Crystal record: BiInSb2Se6 (Imm2)

This crystal was derived from BiInSb2Te6 (Imm2; itself made from Sb2Te3 by substitution) by replacing Te by Se.

Structure relaxed by r2SCAN in our DFT code. Relaxed separately: the hybrid HSE06 (our DFT code), PBEsol (our DFT code) and the machine-learned potential PET-OMAD-S.

Computing times, on virtual CPUs of a shared AMD EPYC server
Method | k-points | One run
r2SCAN (our DFT code) | 8×8×8 | 3.2 min on 2 CPUs
PBEsol (our DFT code) | 8×8×8 | 4 min on 1 CPU
MS-B86bl (VASP) | 8×8×8 | not given
rSCAN (VASP) | 8×8×8 | not given
HSE06 (our DFT code) | 8×8×8 | 2.1 min on 16 CPUs
HISS (our DFT code) | 8×8×8 | 2.4 min on 16 CPUs
PET-OMAD-S | n/a | under 1 s on 1 CPU
One run is the wall time to compute the 10-atom cell from scratch, at fixed geometry with those k-points, plus any analysis of its bands, orbitals and charges, which differs between methods.

A machine-learned potential finds that this structure, once disturbed, distorts and gains at least 96 meV per atom. r2SCAN: This metal's phonons change too much with the k-mesh or smearing to give. HSE06 tends to make a metal's bands too wide and its moments too large, so a GGA is often nearer to measurement. The density of states is a broadened average over interpolated bands, and can be 20% or more from the value at the Fermi level itself. A review of the runs doubts the density of states from HISS (our DFT code), as this method may have relaxed the cell to another structure than the given one.

data_BiInSb2Se6
_symmetry_space_group_name_H-M 'Imm2'
_symmetry_Int_Tables_number 44
_cell_length_a 4.165
_cell_length_b 5.849
_cell_length_c 21.763
_cell_angle_alpha 90
_cell_angle_beta 90
_cell_angle_gamma 90
loop_
_atom_site_label
_atom_site_fract_x
_atom_site_fract_y
_atom_site_fract_z
In1 0 0.5 0.0942
Sb1 0.5 0 0.4052
Sb2 0.5 0 0.1904
Se1 0 0 0.8914
Se2 0 0 0.107
Se3 0 0 0.313
Se4 0 0 0.6923
Se5 0 0 0.4999
Se6 0.5 0 0.006
Bi1 0 0.5 0.3005

Property | r2SCAN | HSE06 | PBEsol | PET-OMAD-S
Formation energy (eV/atom) | −0.143 | −0.080 | −0.166 | −0.180
Volume per atom (Å³) | 26.51 | 26.16 | 25.43 | 25.48
Density of states at E_F (states/eV per atom) | 0.41 | 0.36 | 0.40 | n/a

It has no band gap in r2SCAN, and the states at the Fermi level are mainly Se p and Sb p. It has none in HSE06 or HISS either. With 11×11×11 k-points in place of 8×8×8, r2SCAN gives a density of states at E_F of 0.47 states/eV per atom.

At 0 K, r2SCAN finds it unstable, with imaginary vibration at the zone centre (down to 45i cm⁻¹).